Crystal record: Cu2WO5 (C2/m)

The starting structure is a calculated one from the Open Quantum Materials Database.

The geometry is from r2SCAN (VASP, 520 eV cutoff) under symmetry constraints. Values from PBEsol (VASP) follow a separate relaxation.

Computing times, on virtual CPUs of a shared Intel Xeon server
Method | k-points | One run
r2SCAN (VASP) | 6×6×5 | not given
r2SCAN (GPAW) | 6×6×5 | 57 min on 8 CPUs
PBEsol (VASP) | 6×6×5 | not given
HSE06 (VASP) | 4×4×3 | not given
PBEsol+DMFT (w2dynamics) | 6×6×6 | not given
One run is the wall time to compute the 16-atom cell from scratch, at fixed geometry with those k-points, plus any analysis of its bands, orbitals and charges, which differs between methods. DMFT's k-points and times are for primitive cells, which can have fewer atoms, and one run covers its bands and all the iterations of its loop.

r2SCAN tends to overstate a metal's moments. r2SCAN often misses the gap of magnetic compounds like this one. The density of states is a broadened average over interpolated bands, and can be 20% or more from the value at the Fermi level itself. The spins were started parallel, and another order may lie lower.

data_Cu2WO5
_symmetry_space_group_name_H-M 'C2/m'
_symmetry_Int_Tables_number 12
_cell_length_a 9.504
_cell_length_b 6.578
_cell_length_c 8.138
_cell_angle_alpha 90
_cell_angle_beta 121.33
_cell_angle_gamma 90
loop_
_atom_site_label
_atom_site_fract_x
_atom_site_fract_y
_atom_site_fract_z
O1 0.1561 0 0.0341
O2 0.2606 0 0.4389
O3 0.6851 0 0.1724
O4 0.4624 0.2255 0.2426
Cu1 0.25 0.25 0
Cu2 0.0603 0 0.1973
W1 0.5903 0 0.3092

Property | Method and value
Formation energy (eV/atom) | r2SCAN gives −1.448
Spin moment per atom (μB) | r2SCAN gives 0.12, PBEsol gives 0.00
Volume per atom (Å³) | r2SCAN gives 13.58
Density of states within 0.4 eV of E_F (states/eV per atom) | r2SCAN gives 0.25, PBEsol gives 0.43

It has no band gap in r2SCAN, and the states at the Fermi level are mainly Cu d and O p. Dynamical mean-field theory (PBEsol+DMFT in w2dynamics; U = 9.4 eV and J = 0.98 eV on Cu d; a static U of 8 eV on O p) describes the paramagnet at 600 K. Such results depend on U and J, and a gap is typically 0.6 eV off. The paramagnet is an insulator, whose states are 60% Cu d just below the gap and 58% just above. It has a gap of about 2.7 eV and unscreened d moments of up to 0.9 μB.